Relaxed structures: Hf2TiNbN4

Films of Hf2TiNbN4 with (11-20) faces were cut to different thicknesses. Each has the bulk's composition, and bare surfaces. The in-plane lattice was held at the bulk's, and all atoms relaxed.

Hf2TiNbN4 (R3m), relaxed in r2SCAN:
{"group": "R3m", "cell": {"a": 3.135, "c": 30.655}, "sites": [["Hf", "3a", 0, 0, 0.5025], ["Hf", "3a", 0, 0, 0.7488], ["N", "3a", 0, 0, 0.1255], ["N", "3a", 0, 0, 0.3738], ["N", "3a", 0, 0, 0.6219], ["N", "3a", 0, 0, 0.8781], ["Nb", "3a", 0, 0, 0.9971], ["Ti", "3a", 0, 0, 0.2522]]}

Hf2TiNbN4 (R3m), relaxed in PBEsol:
{"group": "R3m", "cell": {"a": 3.116, "c": 30.45}, "sites": [["Hf", "3a", 0, 0, 0.5026], ["Hf", "3a", 0, 0, 0.7488], ["N", "3a", 0, 0, 0.1256], ["N", "3a", 0, 0, 0.3732], ["N", "3a", 0, 0, 0.6221], ["N", "3a", 0, 0, 0.8786], ["Nb", "3a", 0, 0, 0.9971], ["Ti", "3a", 0, 0, 0.252]]}

The (11-20) surface of Hf2TiNbN4 (R3m), 4.7 Å film, relaxed in r2SCAN:
24
Lattice="10.3761 0.0003 0 -0.9475 5.3472 0 0 0 16.1157" pbc="T T F"
Hf 7.149 3.976 6.392
N 6.11 1.958 6.536
N 0.549 4.772 6.532
Hf 4.195 5.291 6.52
N 8.939 0.585 6.593
N 3.247 3.329 6.586
Ti 2.312 1.25 6.736
Nb -0.394 3.008 6.708
N 3.807 0.581 8.058
Hf 7.578 1.327 8.058
N 1.024 1.981 8.058
Hf 4.672 2.619 8.058
N 8.305 3.376 8.058
Ti 1.947 3.979 8.058
N 5.596 4.67 8.058
Nb 9.39 5.32 8.058
Ti 2.312 1.25 9.38
Nb -0.394 3.008 9.408
N 8.939 0.585 9.523
N 3.247 3.329 9.529
N 6.11 1.958 9.58
N 0.549 4.772 9.584
Hf 4.195 5.291 9.596
Hf 7.149 3.976 9.724

The (11-20) surface of Hf2TiNbN4 (R3m), 4.7 Å film, relaxed in PBEsol:
24
Lattice="10.3079 -0.0004 0 -0.9416 5.3139 0 0 0 16.1157" pbc="T T F"
N 6.089 1.999 6.515
Hf 7.023 3.991 6.498
Hf 4.153 5.256 6.535
N 8.945 0.689 6.57
N 3.214 3.301 6.575
N 0.515 4.662 6.558
Ti 2.308 1.218 6.721
Nb -0.389 2.819 6.737
Nb 10.297 0.042 8.058
N 3.732 0.576 8.058
Hf 7.509 1.368 8.058
N 1.028 1.979 8.058
Hf 4.625 2.6 8.058
N 8.337 3.408 8.058
Ti 1.925 3.93 8.058
N 5.602 4.646 8.058
Ti 2.308 1.218 9.394
Nb -0.389 2.819 9.379
N 8.945 0.689 9.546
N 3.214 3.301 9.541
N 6.089 1.999 9.601
Hf 7.023 3.991 9.618
N 0.515 4.662 9.558
Hf 4.153 5.256 9.581

The (11-20) surface of Hf2TiNbN4 (R3m), 6.2 Å film, relaxed in r2SCAN:
32
Lattice="10.3761 0.0003 0 -0.9475 5.3472 0 0 0 17.6735" pbc="T T F"
Hf 7.135 4.03 6.36
N 6.103 1.943 6.546
N 0.502 4.79 6.491
Hf 4.265 5.266 6.482
N 8.988 0.573 6.595
N 3.229 3.356 6.59
Nb -0.387 2.981 6.682
Ti 2.268 1.251 6.791
Ti 1.863 4.008 7.899
Nb 0.029 0.003 8.047
N 3.756 0.599 8.012
Hf 7.586 1.345 7.96
Hf 4.642 2.606 7.964
N 5.642 4.657 8.006
N 1.035 1.995 8.067
N 8.398 3.376 8.056
N 8.871 0.702 9.617
Nb -0.445 2.677 9.627
N 0.561 4.669 9.606
N 6.115 1.984 9.668
N 3.283 3.272 9.661
Hf 7.112 4.019 9.714
Hf 4.168 5.28 9.71
Ti 2.337 1.334 9.775
Ti 1.794 3.925 10.882
Nb 0.086 0.307 10.992
N 3.703 0.682 11.083
N 8.515 3.247 11.078
N 5.629 4.617 11.128
N 0.976 2.117 11.183
Hf 4.739 2.593 11.192
Hf 7.609 1.356 11.313

The (11-20) surface of Hf2TiNbN4 (R3m), 6.2 Å film, relaxed in PBEsol:
32
Lattice="10.3079 -0.0004 0 -0.9416 5.3139 0 0 0 17.6735" pbc="T T F"
Hf 7.065 4.006 6.444
N 6.079 1.973 6.516
Hf 4.188 5.249 6.528
N 8.961 0.644 6.571
N 3.196 3.314 6.579
N 0.49 4.69 6.566
Nb -0.413 2.837 6.744
Ti 2.282 1.232 6.797
Ti 1.876 3.964 7.943
N 3.723 0.592 8.02
Hf 7.522 1.352 7.98
Hf 4.624 2.605 7.985
N 8.355 3.39 8.041
N 5.614 4.64 7.993
Nb 0.022 0.031 8.059
N 1.037 1.991 8.054
N 8.826 0.733 9.633
Nb -0.448 2.688 9.614
N 0.566 4.648 9.619
Ti 2.347 1.307 9.73
N 6.085 1.983 9.68
N 3.252 3.249 9.653
Hf 7.051 4.008 9.693
Hf 4.153 5.262 9.689
Nb 0.058 0.18 10.929
Ti 1.811 3.889 10.876
N 3.667 0.657 11.094
N 0.961 2.033 11.108
Hf 4.659 2.592 11.146
N 8.49 3.301 11.103
Hf 7.536 1.349 11.23
N 5.608 4.63 11.158

The (11-20) surface of Hf2TiNbN4 (R3m), 7.8 Å film, relaxed in r2SCAN:
40
Lattice="10.3761 0.0003 0 -0.9475 5.3472 0 0 0 19.2313" pbc="T T F"
Hf 7.147 4.013 6.346
N 6.11 1.967 6.541
N 0.552 4.801 6.515
Hf 4.256 5.246 6.477
N 8.996 0.606 6.607
N 3.208 3.345 6.602
Nb -0.368 2.991 6.708
Ti 2.297 1.274 6.794
Hf 7.59 1.358 7.905
Hf 4.659 2.606 7.926
Nb -0.925 5.268 7.944
N 3.745 0.618 7.996
Ti 1.893 4.005 7.964
N 5.634 4.664 7.992
N 0.996 1.973 8.078
N 8.376 3.349 8.058
N 8.964 0.681 9.616
Ti 2.31 1.286 9.616
N 6.114 1.994 9.616
Nb -0.427 2.796 9.616
N 3.249 3.288 9.616
Hf 7.045 4.027 9.616
N 0.547 4.771 9.616
Hf 4.132 5.304 9.616
N 3.745 0.618 11.236
N 0.996 1.973 11.153
N 8.376 3.349 11.173
N 5.634 4.664 11.24
Hf 7.59 1.358 11.326
Hf 4.659 2.606 11.305
Ti 1.893 4.005 11.267
Nb -0.925 5.268 11.287
Ti 2.297 1.274 12.438
Nb -0.368 2.991 12.524
N 8.996 0.606 12.625
N 3.208 3.345 12.629
N 6.11 1.967 12.69
N 0.552 4.801 12.717
Hf 4.256 5.246 12.755
Hf 7.147 4.013 12.886

The (11-20) surface of Hf2TiNbN4 (R3m), 7.8 Å film, relaxed in PBEsol:
40
Lattice="10.3079 -0.0004 0 -0.9416 5.3139 0 0 0 19.2313" pbc="T T F"
Hf 7.087 3.987 6.42
N 6.073 1.974 6.519
N 0.541 4.729 6.525
Hf 4.179 5.223 6.538
N 8.96 0.649 6.584
N 3.175 3.301 6.599
Nb -0.378 2.902 6.732
Ti 2.277 1.263 6.799
Hf 7.533 1.36 7.919
Hf 4.626 2.593 7.949
Nb -0.912 5.279 7.948
N 3.697 0.607 8.018
Ti 1.872 3.971 7.992
N 5.612 4.637 7.99
N 0.993 1.972 8.098
N 8.371 3.35 8.059
N 8.929 0.701 9.616
Ti 2.317 1.282 9.616
N 6.089 1.982 9.616
Nb -0.431 2.746 9.616
N 3.216 3.258 9.616
Hf 7.022 4.011 9.616
N 0.519 4.715 9.616
Hf 4.13 5.266 9.616
N 0.993 1.972 11.133
N 3.697 0.607 11.213
N 8.371 3.35 11.173
Ti 1.872 3.971 11.239
N 5.612 4.637 11.242
Hf 7.533 1.36 11.312
Hf 4.626 2.593 11.283
Nb -0.912 5.279 11.283
Ti 2.277 1.263 12.432
Nb -0.378 2.902 12.499
N 8.96 0.649 12.648
N 3.175 3.301 12.632
N 6.073 1.974 12.712
N 0.541 4.729 12.706
Hf 4.179 5.223 12.693
Hf 7.087 3.987 12.811
